Relaxed structures: HfTiGe

In HfTiGe, one Hf atom in 9 was replaced by Zr, Mo or Ta. All runs used one cell of 27 atoms, in which the atoms and the lattice relaxed.

HfTiGe (P31m), relaxed in r2SCAN:
{"group": "P31m", "cell": {"a": 7.051, "c": 3.691}, "sites": [["Ge", "1a", 0, 0, 0.9998], ["Ge", "2b", "1/3", "2/3", 0.5002], ["Hf", "3c", 0, 0.5947, 0], ["Ti", "3c", 0, 0.2498, 0.4999]]}

HfTiGe (P31m), relaxed in PBEsol:
{"group": "P31m", "cell": {"a": 7.011, "c": 3.652}, "sites": [["Ge", "1a", 0, 0, 0.9998], ["Ge", "2b", "1/3", "2/3", 0.5002], ["Hf", "3c", 0, 0.595, 0], ["Ti", "3c", 0, 0.2512, 0.4999]]}

Zr substituting for Hf in HfTiGe (P31m), 1 in 9, relaxed in r2SCAN:
27
Lattice="3.5264 -6.1079 -3.6962 -7.0579 -0.003 -3.6961 3.5315 6.1108 -3.6961" pbc="T T T"
Ti -0.88 -1.526 -9.243
Ti 1.761 -0.001 -9.243
Ti -0.881 1.527 -9.233
Hf -2.1 -3.633 -7.394
Hf 1.43 -2.477 -7.399
Hf -2.858 -0.005 -7.39
Ge 0.001 -0.002 -7.393
Hf 4.196 0.002 -7.394
Hf 1.434 2.473 -7.39
Hf -2.097 3.633 -7.386
Ge -0.007 -4.077 -5.551
Ge 3.534 -2.032 -5.551
Ge -3.523 -2.037 -5.535
Ti -0.882 -1.526 -5.546
Ti 1.762 0.001 -5.546
Ti -0.881 1.527 -5.548
Ge -3.529 2.033 -5.544
Ge 3.526 2.033 -5.535
Ge 0.004 4.073 -5.544
Ge 3.522 -6.1 -3.696
Zr 1.432 -2.481 -3.695
Hf -2.86 -0.001 -3.696
Ge -0.003 0.005 -3.697
Hf 1.431 2.476 -3.696
Ti -0.883 1.529 -1.852
Ti -0.883 -1.524 -1.845
Ti 1.761 0.003 -1.845

Zr substituting for Hf in HfTiGe (P31m), 1 in 9, relaxed in PBEsol:
27
Lattice="3.5058 -6.0722 -3.6567 -7.0162 -0.0027 -3.6567 3.5104 6.0748 -3.6567" pbc="T T T"
Ti -0.879 -1.525 -9.144
Ti 1.76 -0.001 -9.144
Ti -0.881 1.526 -9.136
Hf -2.088 -3.613 -7.315
Hf 1.421 -2.46 -7.32
Hf -2.84 -0.005 -7.312
Ge 0.001 -0.002 -7.314
Hf 4.173 0.002 -7.315
Hf 1.424 2.457 -7.312
Hf -2.086 3.613 -7.308
Ti 2.624 -4.544 -5.489
Ge -0.006 -4.052 -5.491
Ge -3.504 -2.025 -5.477
Ge 3.512 -2.021 -5.491
Ti -0.881 -1.525 -5.486
Ti -5.256 0 -5.482
Ti 1.761 0.001 -5.486
Ti -0.881 1.525 -5.488
Ge -3.508 2.021 -5.485
Ge 3.506 2.022 -5.477
Ge 0.004 4.049 -5.485
Ti 2.628 4.552 -5.482
Ge 3.502 -6.065 -3.657
Zr 1.423 -2.464 -3.656
Hf -2.841 -0.001 -3.656
Ge -0.002 0.003 -3.657
Hf 1.421 2.46 -3.656

Mo substituting for Hf in HfTiGe (P31m), 1 in 9, relaxed in r2SCAN:
27
Lattice="3.4969 -6.0569 -3.6808 -7.0104 -0.0098 -3.6804 3.5137 6.0663 -3.6804" pbc="T T T"
Ti -0.891 -1.521 -9.19
Ti 1.762 0.011 -9.19
Ti -0.888 1.539 -9.249
Hf -2.072 -3.604 -7.352
Hf 1.421 -2.461 -7.362
Hf -2.844 -0.005 -7.371
Ge -0.009 0.015 -7.371
Hf 4.157 -0.008 -7.352
Hf 1.426 2.46 -7.371
Hf -2.07 3.586 -7.36
Ge -3.478 6.024 -7.36
Ti 2.618 -4.535 -5.487
Ge 0.015 -4.017 -5.49
Ge -3.524 -2.023 -5.547
Ge 3.471 -2.022 -5.49
Ti -0.868 -1.517 -5.511
Ti 1.748 -0.007 -5.511
Ti -0.874 1.514 -5.515
Ge -3.502 2.015 -5.524
Ge 3.514 2.041 -5.547
Ge 0.006 4.041 -5.524
Mo 1.412 -2.446 -3.676
Hf -2.85 -0.004 -3.678
Ge 0.002 -0.003 -3.674
Hf 1.428 2.466 -3.678
Ti -0.864 -1.529 -1.863
Ti 1.756 -0.017 -1.863

Mo substituting for Hf in HfTiGe (P31m), 1 in 9, relaxed in PBEsol:
27
Lattice="3.4799 -6.0274 -3.6413 -6.9687 -0.0055 -3.6407 3.4891 6.0323 -3.6407" pbc="T T T"
Ti -0.891 -1.521 -9.09
Ti 1.763 0.011 -9.09
Ti -0.887 1.536 -9.15
Hf -2.06 -3.586 -7.273
Hf 1.412 -2.446 -7.281
Hf -2.827 0 -7.292
Ge -0.009 0.016 -7.292
Hf 4.136 -0.009 -7.273
Hf 1.414 2.448 -7.292
Hf -2.061 3.57 -7.282
Ge -3.46 5.994 -7.279
Ge -3.505 -2.01 -5.49
Ti -0.869 -1.515 -5.456
Ti 1.747 -0.005 -5.456
Ti -0.873 1.512 -5.453
Ge -3.482 2.006 -5.464
Ge 3.494 2.03 -5.49
Ge 0.003 4.019 -5.464
Ti 2.605 -4.512 -5.43
Ge 0.022 -3.994 -5.428
Ge 3.448 -2.016 -5.428
Mo 1.404 -2.431 -3.637
Hf -2.831 -0.002 -3.638
Ge 0.006 -0.011 -3.636
Hf 1.417 2.451 -3.638
Ti -0.864 -1.527 -1.84
Ti 1.754 -0.015 -1.84

Ta substituting for Hf in HfTiGe (P31m), 1 in 9, relaxed in r2SCAN:
27
Lattice="3.5121 -6.0832 -3.6791 -7.0263 -0.0013 -3.679 3.5143 6.0844 -3.679" pbc="T T T"
Ti -0.888 -1.526 -9.193
Ti 1.765 0.006 -9.193
Ti -0.886 1.535 -9.227
Hf -2.081 -3.617 -7.353
Hf 1.425 -2.468 -7.36
Hf -2.851 -0.001 -7.363
Ge -0.004 0.007 -7.365
Hf 4.173 -0.006 -7.353
Hf 1.426 2.469 -7.363
Hf -2.084 3.61 -7.356
Ge -3.501 6.063 -7.359
Ti 2.63 -4.556 -5.496
Ge 0.014 -4.039 -5.498
Ge -3.527 -2.028 -5.536
Ge 3.491 -2.031 -5.498
Ti -0.872 -1.524 -5.51
Ti 1.755 -0.007 -5.51
Ti -0.876 1.518 -5.515
Ge -3.513 2.027 -5.519
Ge 3.52 2.04 -5.536
Ge 0.001 4.056 -5.519
Ta 1.419 -2.457 -3.677
Hf -2.852 0 -3.677
Ge 0.001 -0.002 -3.673
Hf 1.426 2.47 -3.677
Ti -0.87 -1.531 -1.854
Ti 1.761 -0.012 -1.854

Ta substituting for Hf in HfTiGe (P31m), 1 in 9, relaxed in PBEsol:
27
Lattice="3.4933 -6.0506 -3.6413 -6.9854 0.0006 -3.6412 3.4922 6.0499 -3.6412" pbc="T T T"
Ti -0.886 -1.524 -9.099
Ti 1.763 0.006 -9.099
Ti -0.885 1.533 -9.132
Hf -2.07 -3.598 -7.277
Hf 1.416 -2.452 -7.283
Hf -2.834 0.001 -7.288
Ge -0.005 0.008 -7.29
Hf 4.151 -0.006 -7.277
Hf 1.416 2.455 -7.288
Hf -2.074 3.592 -7.282
Ge -3.482 6.031 -7.283
Ge -3.505 -2.016 -5.48
Ti -0.871 -1.521 -5.455
Ti 1.753 -0.007 -5.455
Ti -0.876 1.516 -5.457
Ge -3.493 2.017 -5.462
Ge 3.499 2.028 -5.48
Ge 0 4.033 -5.462
Ti 2.613 -4.527 -5.441
Ge 0.015 -4.017 -5.441
Ge 3.471 -2.022 -5.441
Ta 1.41 -2.442 -3.64
Hf -2.833 0.001 -3.639
Ge 0.002 -0.004 -3.636
Hf 1.415 2.454 -3.639
Ti -0.869 -1.529 -1.833
Ti 1.758 -0.012 -1.833
